Computed properties of LiNbF3 (R-3c)

LiNbF3 was built from LiVF3 (R3c) by replacing V by Nb.

How was it computed?
We optimised the atoms and lattice with plane-wave PBEsol in Quantum ESPRESSO, keeping the symmetry.

Computing times, on virtual CPUs of a shared server
Method | k-points | One run
PBEsol (Quantum ESPRESSO) | 6×6×6 | 99 s on 2 CPUs
r2SCAN (Quantum ESPRESSO) | 6×6×6 | 4.1 min on 4 CPUs
One run is the wall time to compute the 10-atom cell from scratch, at fixed geometry with those k-points, plus any analysis of its bands, orbitals and charges, which differs between methods.

The cell's proportions changed by 29% as it relaxed. A machine-learned potential finds that this structure, once disturbed, distorts and gains at least 20 meV per atom.

Where are the atoms?
data_LiNbF3
_symmetry_space_group_name_H-M 'R-3c'
_symmetry_Int_Tables_number 167
_cell_length_a 5.696
_cell_length_b 5.696
_cell_length_c 11.974
_cell_angle_alpha 90
_cell_angle_beta 90
_cell_angle_gamma 120
loop_
_atom_site_label
_atom_site_fract_x
_atom_site_fract_y
_atom_site_fract_z
Li1 0 0 0.25
F1 0 0.6719 0.25
Nb1 0 0 0

Li has 3 F at 1.87 Å; Nb has 6 F at 2.16 Å.

What does the calculation predict?
Method | Formation energy (eV/atom) | Volume per atom (Å³)
PBEsol | −2.058 | 11.21

It has no band gap in PBEsol. The machine-learned potential PET-OMat-S has no result, as it relaxes the crystal to another structure.